Relaxed structures: Ge2As2Te5

The amount of Cd in Ge2As2Te5 was varied, by putting it in place of one Ge atom in cells of 36 and 18 atoms. In each cell the atoms and the lattice relaxed.

Cd substituting for Ge in Ge2As2Te5 (P-3m1), 12.5% Cd, relaxed in r2SCAN+rVV10 (VASP):
{"group": "P3m1", "cell": {"a": 8.235, "c": 16.793}, "sites": [["As", "1c", "2/3", "1/3", 0.3171], ["As", "1c", "2/3", "1/3", 0.6913], ["As", "3d", 0.1652, 0.3304, 0.6783], ["As", "3d", 0.1678, 0.3356, 0.3193], ["Cd", "1a", 0, 0, 0.1068], ["Ge", "1b", "1/3", "2/3", 0.9019], ["Ge", "3d", 0.336, 0.168, 0.8915], ["Ge", "3d", 0.5006, 0.0013, 0.1052], ["Te", "1a", 0, 0, 0.411], ["Te", "1a", 0, 0, 0.7917], ["Te", "1b", "1/3", "2/3", 0.2073], ["Te", "1b", "1/3", "2/3", 0.5873], ["Te", "1c", "2/3", "1/3", 0.9998], ["Te", "3d", 0.0009, 0.5005, 0.411], ["Te", "3d", 0.1677, 0.3355, 0.9992], ["Te", "3d", 0.3358, 0.1679, 0.59], ["Te", "3d", 0.339, 0.1695, 0.2081], ["Te", "3d", 0.5003, 0.0007, 0.7927]]}

Cd substituting for Ge in Ge2As2Te5 (P-3m1), 12.5% Cd, relaxed in rev-vdW-DF2 (VASP):
{"group": "P3m1", "cell": {"a": 8.297, "c": 16.606}, "sites": [["As", "1c", "2/3", "1/3", 0.3203], ["As", "1c", "2/3", "1/3", 0.685], ["As", "3d", 0.1657, 0.3315, 0.6729], ["As", "3d", 0.1679, 0.3358, 0.3254], ["Cd", "1a", 0, 0, 0.1084], ["Ge", "1b", "1/3", "2/3", 0.8993], ["Ge", "3d", 0.3352, 0.1676, 0.89], ["Ge", "3d", 0.5006, 0.0012, 0.1072], ["Te", "1a", 0, 0, 0.4192], ["Te", "1a", 0, 0, 0.7874], ["Te", "1b", "1/3", "2/3", 0.2122], ["Te", "1b", "1/3", "2/3", 0.5791], ["Te", "1c", "2/3", "1/3", 0.9999], ["Te", "3d", 0.0001, 0.5, 0.7881], ["Te", "3d", 0.1677, 0.3354, 0.9993], ["Te", "3d", 0.336, 0.168, 0.5823], ["Te", "3d", 0.338, 0.169, 0.2128], ["Te", "3d", 0.5001, 0.0002, 0.4185]]}

Cd substituting for Ge in Ge2As2Te5 (P-3m1), 25% Cd, relaxed in r2SCAN+rVV10 (VASP):
18
Lattice="2.0678 -3.5815 0 2.0678 3.5815 0 0 0 33.5195" pbc="T T T"
Cd 2.068 -1.194 1.792
Te 2.068 1.194 3.571
As 0 0 5.403
Te 2.068 -1.194 6.931
Te 2.068 1.194 9.885
As 0 0 11.411
Te 2.068 -1.194 13.279
Ge 2.068 1.194 14.97
Te 0 0 16.735
Ge 2.068 -1.194 18.498
Te 2.068 1.194 20.191
As 0 0 22.05
Te 2.068 -1.194 23.58
Te 2.068 1.194 26.663
As 0 0 28.204
Te 2.068 -1.194 30.043
Ge 2.068 1.194 31.729
Te 0 0 33.501

Cd substituting for Ge in Ge2As2Te5 (P-3m1), 25% Cd, relaxed in rev-vdW-DF2 (VASP):
18
Lattice="2.085 -3.6113 0 2.085 3.6113 0 0 0 33.0437" pbc="T T T"
Cd 2.085 -1.204 1.794
Te 2.085 1.204 3.583
As 0 0 5.402
Te 2.085 -1.204 6.955
Te 2.085 1.204 9.604
As 0 0 11.146
Te 2.085 -1.204 13.013
Ge 2.085 1.204 14.727
Te 0 0 16.504
Ge 2.085 -1.204 18.273
Te 2.085 1.204 19.994
As 0 0 21.844
Te 2.085 -1.204 23.395
Te 2.085 1.204 26.148
As 0 0 27.711
Te 2.085 -1.204 29.54
Ge 2.085 1.204 31.256
Te 0 0 33.028
